Relaxed structures: Si2GeSn

A uniaxial stress strained Si2GeSn along [11-20]. Positive strain is tensile. The atoms and the rest of the lattice relaxed, so that the only stress is the imposed one.

Si2GeSn (R3m), -0.5% uniaxial strain along [11-20], relaxed in PBE (VASP):
{"group": "Cm", "cell": {"a": 7.13, "b": 4.09, "c": 7.188, "beta": 109.39}, "sites": [["Ge", "2a", 0.3681, 0, 0.1029], ["Si", "2a", 0.2488, 0, 0.747], ["Si", "2a", 0.3813, 0.5, 0.6435], ["Sn", "2a", 0.2519, 0.5, 0.2565]]}

Si2GeSn (R3m), -1% uniaxial strain along [11-20], relaxed in PBE (VASP):
{"group": "Cm", "cell": {"a": 7.14, "b": 4.07, "c": 7.198, "beta": 109.46}, "sites": [["Ge", "2a", 0.1316, 0.5, 0.8973], ["Si", "2a", 0.1187, 0, 0.3565], ["Si", "2a", 0.2514, 0.5, 0.2529], ["Sn", "2a", 0.2483, 0, 0.7432]]}

Si2GeSn (R3m), -1.5% uniaxial strain along [11-20], relaxed in PBE (VASP):
{"group": "Cm", "cell": {"a": 7.15, "b": 4.049, "c": 7.208, "beta": 109.54}, "sites": [["Ge", "2a", 0.3687, 0, 0.1023], ["Si", "2a", 0.2484, 0, 0.7471], ["Si", "2a", 0.3814, 0.5, 0.6434], ["Sn", "2a", 0.2515, 0.5, 0.2571]]}

Si2GeSn (R3m), -1.5% uniaxial strain along [11-20], other dimensions held, relaxed in PBE (VASP):
{"group": "Cm", "cell": {"a": 7.12, "b": 4.049, "c": 7.178, "beta": 109.31}, "sites": [["Ge", "2a", 0.3685, 0, 0.1023], ["Si", "2a", 0.2485, 0, 0.747], ["Si", "2a", 0.3816, 0.5, 0.6435], ["Sn", "2a", 0.2514, 0.5, 0.2572]]}
